Relaxed structures: KLaGeSe4

One point defect at a time was put into KLaGeSe4: Se vacancy (site 1 of 4); Se vacancy (site 2 of 4); La vacancy. The perfect cell has 28 atoms. Its lattice was held, and the atoms relaxed.

A neutral Se vacancy (site 1 of 4) in KLaGeSe4 (P21), 28-atom cell, relaxed in r2SCAN:
27
Lattice="4.2065 0 8.6297 -6.9667 7.119 -0.0122 -6.9667 -7.119 -0.0122" pbc="T T T"
La -9.023 -3.503 0.437
Se -7.672 -0.492 0.691
Se -0.762 -0.48 0.671
La -8.969 3.666 0.684
Ge -5.795 3.439 1.114
Ge -5.543 -3.739 1.659
Se -11.232 -1.845 1.683
Se -4.12 1.743 1.761
Se -4.21 -1.812 2.032
Se -10.941 1.669 2.076
Se -7.429 -3.822 3.004
Se -7.278 3.478 3.08
K 0.511 -0.124 3.768
K -6.447 0.212 3.777
K -3.513 3.557 4.597
K -3.164 -3.563 4.893
Se -9.317 -0.247 5.627
Se -2.315 -0.053 5.664
Se -5.721 -1.816 6.564
Se 1.283 -1.949 6.685
Se 1.408 1.741 6.706
Se -5.388 1.841 6.879
Ge 2.776 -0.153 7.065
Ge -4.145 -0.142 7.095
Se -1.917 -3.977 8.004
La -0.643 -0.151 8.183
La -7.655 0.142 8.154

A neutral Se vacancy (site 1 of 4) in KLaGeSe4 (P21), 28-atom cell, relaxed in PBEsol:
27
Lattice="4.0898 0 8.5527 -6.8456 6.9979 0.0232 -6.8456 -6.9979 0.0232" pbc="T T T"
La -8.862 -3.438 0.481
Se -0.727 -0.52 0.689
La -8.823 3.586 0.716
Se -7.547 -0.49 0.752
Ge -5.683 3.369 1.115
Ge -5.432 -3.67 1.677
Se -11.016 -1.785 1.734
Se -3.994 1.689 1.796
Se -4.101 -1.738 2.048
Se -10.709 1.603 2.114
Se -7.309 -3.759 3.04
Se -7.136 3.438 3.101
K 0.507 -0.102 3.749
K -6.324 0.221 3.792
K -3.501 3.523 4.576
K -3.138 -3.506 4.867
Se -9.208 -0.225 5.615
Se -2.314 -0.084 5.621
Se -5.727 -1.821 6.548
Se 1.164 -1.95 6.642
Se 1.297 1.754 6.662
Se -5.361 1.844 6.84
Ge 2.665 -0.149 7.017
Ge -4.132 -0.153 7.069
Se -1.922 -3.91 7.941
La -0.682 -0.137 8.139
La -7.565 0.138 8.127

A neutral Se vacancy (site 2 of 4) in KLaGeSe4 (P21), 28-atom cell, relaxed in r2SCAN:
27
Lattice="4.2065 0 8.6297 -6.9667 7.119 -0.0122 -6.9667 -7.119 -0.0122" pbc="T T T"
La -8.882 -3.533 0.254
La -9.138 3.648 0.581
Se -7.72 -0.601 0.653
Se -0.823 -0.384 0.675
Ge -5.453 3.434 1.534
Ge -5.855 -3.685 1.647
Se -11.04 -1.795 1.766
Se -4.319 -1.786 1.907
Se -11.081 1.739 2.025
Se -3.833 1.745 1.963
Se -7.262 3.462 3.025
K 0.621 -0.285 3.775
K -6.366 0.249 3.795
K -3.21 -3.527 4.804
K -3.304 3.545 4.911
Se -9.332 -0.296 5.592
Se -2.355 -0.138 5.62
Se -5.768 -1.86 6.555
Se 1.419 1.748 6.631
Se 1.194 -1.893 6.684
Se -5.498 1.775 6.806
Ge 2.764 -0.16 7.034
Ge -4.187 -0.171 7.053
Se -1.912 -4.052 7.819
Se -2.075 2.986 8.018
La -0.725 0.053 8.196
La -7.73 0.16 8.154

A neutral Se vacancy (site 2 of 4) in KLaGeSe4 (P21), 28-atom cell, relaxed in PBEsol:
27
Lattice="4.0898 0 8.5527 -6.8456 6.9979 0.0232 -6.8456 -6.9979 0.0232" pbc="T T T"
La -8.716 -3.514 0.291
La -8.995 3.595 0.637
Se -7.561 -0.643 0.72
Se -0.834 -0.339 0.697
Ge -5.346 3.382 1.546
Ge -5.758 -3.613 1.634
Se -10.783 -1.741 1.806
Se -4.232 -1.718 1.944
Se -3.725 1.682 1.967
Se -10.867 1.689 2.073
Se -7.14 3.437 3.061
K 0.638 -0.285 3.746
K -6.258 0.272 3.816
K -3.201 -3.441 4.784
K -3.285 3.468 4.891
Se -9.198 -0.315 5.59
Se -2.352 -0.12 5.588
Se 1.311 1.755 6.544
Se -5.762 -1.856 6.554
Se 1.082 -1.895 6.639
Se -5.473 1.779 6.81
Ge 2.657 -0.152 6.963
Ge -4.164 -0.175 7.052
Se -1.882 -3.979 7.728
Se -2.112 2.907 7.965
La -0.749 0.047 8.148
La -7.639 0.144 8.141

A neutral La vacancy in KLaGeSe4 (P21), 28-atom cell, relaxed in r2SCAN:
27
Lattice="4.2065 0 8.6297 -6.9667 7.119 -0.0122 -6.9667 -7.119 -0.0122" pbc="T T T"
La -8.754 3.845 0.396
La -9.168 -3.871 0.461
Se -7.5 -0.795 0.666
Se -1.013 -0.274 0.726
Se -5.232 -1.301 1.04
Ge -5.703 -3.669 1.358
Ge -5.427 3.612 1.786
Se -10.824 2.137 1.942
Se -10.926 -1.671 2.105
Se -4.1 1.742 2.213
Se -7.39 -3.916 2.92
Se -7.371 3.612 3.066
K 0.489 -0.096 3.889
K -6.386 0.184 3.967
K -3.265 -3.687 4.924
K -2.999 3.372 4.967
Se -2.519 -0.392 5.175
Se -9.252 -0.205 5.696
Se -5.563 5.04 6.495
Se 1.336 1.647 6.598
Se -5.701 -1.945 6.747
Ge -3.936 -0.36 6.923
Ge 2.716 -0.192 7.012
Se -5.309 1.585 6.999
Se -2.159 -4.396 7.867
Se -1.733 3.777 8.097
La -7.746 -0.099 8.287

A neutral La vacancy in KLaGeSe4 (P21), 28-atom cell, relaxed in PBEsol:
27
Lattice="4.0898 0 8.5527 -6.8456 6.9979 0.0232 -6.8456 -6.9979 0.0232" pbc="T T T"
La -8.952 -3.853 0.531
La -8.697 3.837 0.459
Se -7.321 -0.878 0.687
Se -1.057 -0.189 0.765
Se -5.029 -1.263 1.153
Ge -5.543 -3.639 1.4
Ge -5.346 3.57 1.753
Se -10.58 1.964 1.999
Se -10.644 -1.654 2.147
Se -4.06 1.661 2.158
Se -7.224 -3.861 2.987
Se -7.268 3.624 3.077
K 0.495 -0.093 3.85
K -6.274 0.161 4.003
K -3.274 -3.655 4.903
K -3.012 3.27 4.921
Se -2.572 -0.388 5.033
Se -9.13 -0.142 5.714
Se 1.193 1.69 6.543
Se -5.542 4.941 6.455
Se -5.665 -1.948 6.782
Ge -3.873 -0.365 6.884
Ge 2.598 -0.149 6.961
Se -5.279 1.579 6.984
Se -2.115 -4.343 7.812
Se -1.83 3.841 8.009
La -7.651 -0.097 8.312
